Computed properties of YCd2 (Cmcm)

YCd2 was built from YSn2 (Cmcm) by replacing Sn by Cd.

We optimised the atoms and lattice with plane-wave r2SCAN in VASP, keeping the symmetry. We then ran rVV10 (VASP) on the result. For comparison we relaxed it with PBEsol (GPAW) and the machine-learned potential MACE-MPA-0.

Computing times, on virtual CPUs of a shared Intel Xeon server
Method | k-points | One run
r2SCAN (VASP) | 9×9×9 | not given
r2SCAN (GPAW) | 9×9×9 | 5.3 min on 8 CPUs
PBEsol (GPAW) | 9×9×9 | 2.4 min on 4 CPUs
rVV10 (VASP) | 9×9×9 | not given
MACE-MPA-0 | n/a | under 1 s on 1 CPU
One run is the wall time to compute the 6-atom cell from scratch, at fixed geometry with those k-points, plus any analysis of its bands, orbitals and charges, which differs between methods.

The cell's proportions changed by 44% as it relaxed. The density of states is a broadened average over interpolated bands, and can be 20% or more from the value at the Fermi level itself.

Formation energy (eV/atom): r2SCAN gives −0.310, PBEsol gives −0.306, MACE-MPA-0 gives −0.271
Volume per atom (Å³): r2SCAN gives 24.00, PBEsol gives 22.96, MACE-MPA-0 gives 24.65
Bulk modulus (GPa): MACE-MPA-0 gives 50
Density of states at E_F (states/eV per atom): r2SCAN gives 0.52, PBEsol gives 0.56, rVV10 gives 0.59

It has no band gap in r2SCAN, and the states at the Fermi level are mainly Y d and Cd p.

At 0 K, MACE-MPA-0 finds no imaginary vibration in a supercell of 48 atoms.

Orthorhombic, Cmcm (No. 63), with a = 4.552 Å, b = 12.842 Å, c = 4.926 Å
Y 4c (0, 0.0949, 1/4)
Cd 4c (0, 0.4119, 1/4), 4c (0, 0.2395, 3/4)